Relaxed structures: TaWMo2Se8

Biaxial strain was applied to TaWMo2Se8 in the (0001) plane. Positive strain is tensile. The atoms and the rest of the lattice relaxed, so that the only stress is the imposed one.

TaWMo2Se8 (P-6m2), -0.8% biaxial strain in the (0001) plane, relaxed in PBE+D3(BJ) (VASP):
{"group": "P-6m2", "cell": {"a": 3.291, "c": 25.463}, "sites": [["Mo", "2h", "1/3", "2/3", 0.2503], ["Se", "2g", 0, 0, 0.1847], ["Se", "2g", 0, 0, 0.3159], ["Se", "2h", "1/3", "2/3", 0.0679], ["Se", "2h", "1/3", "2/3", 0.4339], ["Ta", "1a", 0, 0, 0], ["W", "1b", 0, 0, 0.5]]}

TaWMo2Se8 (P-6m2), -1.6% biaxial strain in the (0001) plane, relaxed in PBE+D3(BJ) (VASP):
{"group": "P-6m2", "cell": {"a": 3.264, "c": 25.541}, "sites": [["Mo", "2h", "1/3", "2/3", 0.2502], ["Se", "2g", 0, 0, 0.1844], ["Se", "2g", 0, 0, 0.3159], ["Se", "2h", "1/3", "2/3", 0.0681], ["Se", "2h", "1/3", "2/3", 0.4337], ["Ta", "1a", 0, 0, 0], ["W", "1b", 0, 0, 0.5]]}

TaWMo2Se8 (P-6m2), -2.4% biaxial strain in the (0001) plane, relaxed in PBE+D3(BJ) (VASP):
{"group": "P-6m2", "cell": {"a": 3.238, "c": 25.622}, "sites": [["Mo", "2h", "1/3", "2/3", 0.25], ["Se", "2g", 0, 0, 0.184], ["Se", "2g", 0, 0, 0.3159], ["Se", "2h", "1/3", "2/3", 0.0683], ["Se", "2h", "1/3", "2/3", 0.4335], ["Ta", "1a", 0, 0, 0], ["W", "1b", 0, 0, 0.5]]}

TaWMo2Se8 (P-6m2), -2.4% biaxial strain in the (0001) plane, other dimensions held, relaxed in PBE+D3(BJ) (VASP):
{"group": "P-6m2", "cell": {"a": 3.238, "c": 25.388}, "sites": [["Mo", "2h", "1/3", "2/3", 0.2501], ["Se", "2g", 0, 0, 0.1836], ["Se", "2g", 0, 0, 0.3166], ["Se", "2h", "1/3", "2/3", 0.0689], ["Se", "2h", "1/3", "2/3", 0.433], ["Ta", "1a", 0, 0, 0], ["W", "1b", 0, 0, 0.5]]}
